Relaxed structures: BaWO4

In BaWO4, one W atom in 4 was replaced by Fe, Cu or Ru. All runs used one cell of 24 atoms, in which the atoms and the lattice relaxed.

Fe substituting for W in BaWO4 (I41/a), 1 in 4, spin-polarized, relaxed in r2SCAN:
24
Lattice="-3.943 -6.4002 0.0277 3.943 -6.4002 -0.0277 0.0486 0 7.8888" pbc="T T T"
O 1.499 -7.041 0.398
O 0.314 -3.877 0.591
Fe -0.98 -4.809 0.993
Ba 2.963 -4.822 0.965
O -2.273 -3.877 1.395
O -3.458 -7.041 1.588
O -0.578 -5.743 2.285
O -1.567 -9.013 2.518
Ba 1.004 -8 2.908
W 0.985 -1.601 2.971
O 2.506 -5.79 3.514
O -0.419 -2.562 3.481
O -2.467 -6.984 4.381
O 0.439 -10.191 4.455
W -0.955 -11.191 4.937
Ba -0.955 -4.779 4.937
O 1.594 -3.791 5.392
O 0.556 -6.984 5.494
O 3.469 -5.79 6.305
O -1.492 -2.562 6.393
W 1.047 -8.001 6.876
Ba 1.028 -1.6 6.939
O -0.344 -9.013 7.357
O -1.333 -5.743 7.59

Fe substituting for W in BaWO4 (I41/a), 1 in 4, spin-polarized, relaxed in PBEsol:
24
Lattice="-3.9167 -6.3347 0.0279 3.9167 -6.3347 -0.0279 0.0477 0 7.8364" pbc="T T T"
O 1.481 -6.961 0.413
O 0.329 -3.825 0.602
Fe -0.973 -4.76 0.987
Ba 2.943 -4.772 0.959
O -2.276 -3.825 1.371
O -3.427 -6.961 1.561
O -0.588 -5.697 2.287
O -1.54 -8.933 2.513
Ba 0.996 -7.918 2.888
W 0.977 -1.585 2.953
O 2.5 -5.741 3.473
O -0.436 -2.546 3.45
O 0.453 -10.074 4.437
O -2.462 -6.9 4.371
W -0.949 -11.076 4.905
Ba -0.949 -4.73 4.905
O 1.565 -3.74 5.344
O 0.564 -6.9 5.439
O 3.434 -5.741 6.281
O -1.462 -2.546 6.359
W 1.041 -7.919 6.829
Ba 1.022 -1.583 6.894
O -0.359 -8.933 7.296
O -1.311 -5.697 7.522

Fe substituting for W in BaWO4 (I41/a), 1 in 4, spin-polarized, relaxed in HSE06:
24
Lattice="-3.95 -6.424 0.0266 3.95 -6.424 -0.0266 0.051 0 7.9049" pbc="T T T"
O 1.504 -7.081 0.396
O 0.301 -3.904 0.588
Fe -0.981 -4.827 0.995
Ba 2.969 -4.845 0.968
O -2.263 -3.904 1.402
O -3.467 -7.081 1.594
O -0.573 -5.751 2.275
O -1.571 -9.035 2.516
Ba 1.016 -8.031 2.919
W 0.993 -1.606 2.973
O 2.507 -5.801 3.531
O -0.402 -2.563 3.494
O -2.461 -7.016 4.373
O 0.431 -10.24 4.459
W -0.956 -11.233 4.947
Ba -0.956 -4.791 4.947
O 1.608 -3.816 5.409
O 0.55 -7.016 5.521
O 3.482 -5.801 6.31
O -1.51 -2.563 6.4
W 1.046 -8.03 6.894
Ba 1.023 -1.607 6.949
O -0.34 -9.035 7.378
O -1.338 -5.751 7.62

Cu substituting for W in BaWO4 (I41/a), 1 in 4, spin-polarized, relaxed in PBEsol (doubtful):
24
Lattice="-3.9269 -6.2862 -0.0007 3.9269 -6.2862 0.0007 0.1051 0 7.8826" pbc="T T T"
O 1.434 -6.926 0.443
O 0.461 -3.706 0.751
Ba 2.958 -4.766 0.986
Cu -0.969 -4.665 0.985
O 1.529 -9.992 1.22
O -3.371 -6.926 1.528
O -0.477 -5.585 2.371
O -1.495 -8.896 2.536
Ba 1.015 -7.858 2.931
W 1.007 -1.608 2.954
O -0.429 -2.543 3.448
O 2.572 -5.729 3.521
O -2.442 -6.863 4.334
O 0.496 -10.005 4.486
Ba -0.916 -4.702 4.926
W 3.011 -4.722 4.927
O 1.599 -3.719 5.368
O 0.61 -6.863 5.519
O 3.449 -5.729 6.333
O -1.403 -2.543 6.405
Ba -2.847 -7.858 6.922
W 1.088 -7.894 6.9
O -0.337 -8.896 7.317
O -1.355 -5.585 7.482

Ru substituting for W in BaWO4 (I41/a), 1 in 4, spin-polarized, relaxed in r2SCAN:
24
Lattice="-3.9794 -6.3659 0.0261 3.9794 -6.3659 -0.0261 0.0527 0 7.9593" pbc="T T T"
O 1.44 -6.976 0.412
O 0.419 -3.789 0.573
Ru -0.988 -4.778 1.001
Ba 2.991 -4.791 0.975
O 1.584 -10.155 1.404
O -3.416 -6.976 1.591
O -0.56 -5.766 2.409
O -1.555 -8.961 2.566
W -2.964 -7.957 3.008
Ba 1.021 -7.957 2.974
O -0.399 -2.574 3.439
O 2.576 -5.77 3.545
O -2.517 -6.952 4.413
O 0.448 -10.139 4.539
W -0.962 -11.136 4.981
Ba -0.962 -4.758 4.981
O 1.607 -3.773 5.397
O 0.593 -6.952 5.549
O 3.459 -5.77 6.365
O -1.525 -2.574 6.523
W 1.04 -7.957 6.954
Ba 1.034 -1.592 6.962
O -0.368 -8.961 7.396
O -1.364 -5.766 7.553

Ru substituting for W in BaWO4 (I41/a), 1 in 4, spin-polarized, relaxed in PBEsol:
24
Lattice="-3.9518 -6.3031 0.0262 3.9518 -6.3031 -0.0262 0.052 0 7.9039" pbc="T T T"
O 1.424 -6.898 0.426
O 0.432 -3.741 0.583
Ru -0.981 -4.731 0.995
Ba 2.97 -4.744 0.968
O 1.557 -10.044 1.38
O -3.387 -6.898 1.563
O -0.57 -5.72 2.408
O -1.529 -8.885 2.558
Ba 1.013 -7.879 2.952
W 1.007 -1.576 2.962
O -0.415 -2.558 3.409
O 2.566 -5.723 3.503
O -2.509 -6.872 4.4
O 0.462 -10.027 4.516
W -0.955 -11.026 4.946
Ba -0.955 -4.711 4.946
O 1.579 -3.724 5.351
O 0.598 -6.872 5.493
O 3.427 -5.723 6.337
O -1.496 -2.558 6.484
W 1.034 -7.879 6.905
Ba 1.028 -1.576 6.915
O -0.382 -8.885 7.335
O -1.341 -5.72 7.485

Ru substituting for W in BaWO4 (I41/a), 1 in 4, spin-polarized, relaxed in HSE06:
24
Lattice="-3.9859 -6.3923 0.0261 3.9859 -6.3923 -0.0261 0.053 0 7.9726" pbc="T T T"
O 1.454 -7.017 0.402
O 0.403 -3.821 0.565
Ru -0.99 -4.799 1.003
Ba 2.996 -4.811 0.977
O 1.603 -10.213 1.415
O -3.434 -7.017 1.604
O -0.551 -5.775 2.397
O -1.569 -8.986 2.561
Ba 1.025 -7.991 2.978
W 1.017 -1.598 2.987
O -0.388 -2.574 3.457
O 2.569 -5.782 3.562
O -2.512 -6.99 4.409
O 0.438 -10.191 4.536
W -0.963 -11.182 4.989
Ba -0.963 -4.777 4.989
O 1.621 -3.799 5.417
O 0.585 -6.99 5.569
O 3.476 -5.782 6.365
O -1.539 -2.574 6.522
W 1.042 -7.99 6.965
Ba 1.034 -1.598 6.975
O -0.358 -8.986 7.418
O -1.375 -5.775 7.582
